SrCdC2N4 (R-3m)

This crystal was modelled from CdCN2 (R-3m) by making a 1 + 1 superlattice of Cd and Sr (0001) planes.

PBEsol: plane-wave DFT (VASP), gave the structure
HSE06: hybrid DFT (VASP), at the PBEsol geometry
PET-OMat-S: machine-learned potential, relaxed for itself
r2SCAN: meta-GGA DFT (VASP), relaxed for itself

Computing times, on virtual CPUs of a shared Intel Xeon server
Method | k-points | One run
PBEsol (VASP) | 8×8×8 | 2.2 min on 1 CPU
r2SCAN (VASP) | 8×8×8 | 3.1 min on 2 CPUs
MGGAC (VASP) | 8×8×8 | 5.2 min on 1 CPU
HSE06 (VASP) | 5×5×5 | 8 min on 16 CPUs
PET-OMat-S | n/a | under 1 s on 1 CPU
One run is the wall time to compute the 8-atom cell from scratch, at fixed geometry with those k-points, plus any analysis of its bands, orbitals and charges, which differs between methods.

The formation energy's elemental references include diamond-cubic C.

Trigonal, R-3m (No. 166, hexagonal axes), with a = 3.733 Å, c = 29.679 Å
C 6c (0, 0, 0.2459)
N 6c (0, 0, 0.2875), 6c (0, 0, 0.2041)
Sr 3a (0, 0, 0)
Cd 3b (0, 0, 1/2)

Sr has 6 N at 2.55 Å; Cd has 6 N at 2.43 Å.

Property | Method and value
Band gap (eV) | PBEsol gives 2.71, HSE06 gives 4.02, r2SCAN gives 3.09
Formation energy (eV/atom) | PBEsol gives −0.404, PET-OMat-S gives −0.449, r2SCAN gives −0.522
Volume per atom (Å³) | PBEsol gives 14.92, PET-OMat-S gives 15.60, r2SCAN gives 15.16
Bulk modulus (GPa) | PBEsol gives 77, PET-OMat-S gives 67
Harmonic-mean electron mass (m_e) | r2SCAN gives 0.671
Shear modulus (GPa) | PBEsol gives 18, PET-OMat-S gives 15
Debye temperature from elasticity (K) | PBEsol gives 291, PET-OMat-S gives 274

In PBEsol the gap is indirect; the valence edge is mainly N p; the conduction edge is mainly N s and Cd s.

At 0 K, PBEsol finds no imaginary vibration at the zone centre.